Crystal record: PbHgS2 (Pmc21)

PbHgS2 was built from CdHgS2 (Pmc21; itself made from CdS by substitution) by replacing Cd by Pb.

How was it computed?
Structure relaxed by r2SCAN in our DFT code. Also run on that structure: G0W0@PBEsol (VASP). Relaxed separately: PBEsol (our DFT code).

Computing times, on virtual CPUs of a shared Intel Xeon server
Method | k-points | One run
r2SCAN (our DFT code) | 9×5×6 | 4.8 min on 2 CPUs
PBEsol (our DFT code) | 9×5×6 | 3.6 min on 1 CPU
MVS (VASP) | 9×5×6 | not given
r2SCAN+rVV10 (our DFT code) | 9×5×6 | 3.7 min on 1 CPU
HSE03 (our DFT code) | 4×2×3 | 4.2 min on 1 CPU
HSE06 (our DFT code) | 4×2×3 | 4.1 min on 1 CPU
G0W0@PBEsol (VASP) | 4×2×2 | not given
evGW@r2SCAN (VASP) | 2×2×2 | not given
One run is the wall time to compute the 8-atom cell from scratch, at fixed geometry with those k-points, plus any analysis of its bands, orbitals and charges, which differs between methods. Semilocal runs correct the energies, forces and stresses of HSE03 (our DFT code) and HSE06 (our DFT code) for a coarse k-mesh, and a single run's time leaves them out.

The cell's proportions changed by 31% as it relaxed. A machine-learned potential finds that this structure, once disturbed, distorts and gains at least 29 meV per atom. The G0W0@PBEsol gap is rough, as its basis and k-mesh aren't fully converged. Spin-orbit coupling is left out of the properties listed below, though the crystal holds Hg and Pb. The formation energy's elemental references include the S8 molecule.

Where are the atoms?
The crystal is orthorhombic (Pmc21). Its primitive cell in extended XYZ format, in Å:
8
Lattice="4.1695 0 0 0 8.965 0 0 0 6.3995" pbc="T T T"
S 2.085 7.169 0.673
S 2.085 1.796 3.873
S 0 3.328 0.631
S 0 5.637 3.831
Pb 2.085 7.35 3.388
Pb 2.085 1.615 0.188
Hg 0 3.127 3.281
Hg 0 5.838 0.081

What does the calculation predict?
Property | Method and value
Band gap (eV) | r2SCAN gives 1.32, G0W0@PBEsol gives 1.68, PBEsol gives 0.93
Formation energy (eV/atom) | r2SCAN gives −0.366, PBEsol gives −0.270
Volume per atom (Å³) | r2SCAN gives 29.90, PBEsol gives 28.69
Highest TO phonon at Γ (cm⁻¹) | r2SCAN gives 297, PBEsol gives 295

In r2SCAN the gap is indirect; the valence edge is mainly S p; the conduction edge is mainly Pb p and Hg s. evGW@r2SCAN tends to overestimate gaps. The self-consistent evGW@r2SCAN in the program VASP gives a band gap of 1.82 eV.

What is known of its stability?
At 0 K, r2SCAN finds no imaginary vibration at the zone centre, though the machine-learned potential PET-OMat-S finds it unstable against strain.